Relaxed structures: Ni2GaSb

A uniaxial stress strained Ni2GaSb along [001]. Positive strain is tensile. Indices refer to the conventional cell of the ordered crystal (Pmn21). The atoms and the rest of the lattice relaxed, so that the only stress is the imposed one.

Ni2GaSb (Pmn21), -1.2% uniaxial strain along [001], relaxed in PBEsol (VASP):
{"group": "Pmn2_1", "cell": {"a": 3.648, "b": 5.562, "c": 5.796}, "sites": [["Ga", "2a", 0, 0.4444, 0.1024], ["Ni", "2a", 0, 0.2755, 0.6793], ["Ni", "2a", 0, 0.7478, 0.8129], ["Sb", "2a", 0, 0.9325, 0.4054]]}

Ni2GaSb (Pmn21), +1.2% uniaxial strain along [001], relaxed in PBEsol (VASP):
{"group": "Pmn2_1", "cell": {"a": 3.625, "b": 5.511, "c": 5.936}, "sites": [["Ga", "2a", 0, 0.4473, 0.0984], ["Ni", "2a", 0, 0.2729, 0.6834], ["Ni", "2a", 0, 0.7471, 0.8091], ["Sb", "2a", 0, 0.9344, 0.409]]}

Ni2GaSb (Pmn21), +2.4% uniaxial strain along [001], relaxed in PBEsol (VASP):
{"group": "Pmn2_1", "cell": {"a": 3.632, "b": 5.461, "c": 6.007}, "sites": [["Ga", "2a", 0, 0.4491, 0.097], ["Ni", "2a", 0, 0.2716, 0.6866], ["Ni", "2a", 0, 0.7471, 0.8064], ["Sb", "2a", 0, 0.9357, 0.4101]]}

Ni2GaSb (Pmn21), +2.4% uniaxial strain along [001], other dimensions held, relaxed in PBEsol (VASP):
{"group": "Pmn2_1", "cell": {"a": 3.632, "b": 5.541, "c": 6.007}, "sites": [["Ga", "2a", 0, 0.4494, 0.0969], ["Ni", "2a", 0, 0.2714, 0.6855], ["Ni", "2a", 0, 0.7464, 0.8071], ["Sb", "2a", 0, 0.9361, 0.4105]]}
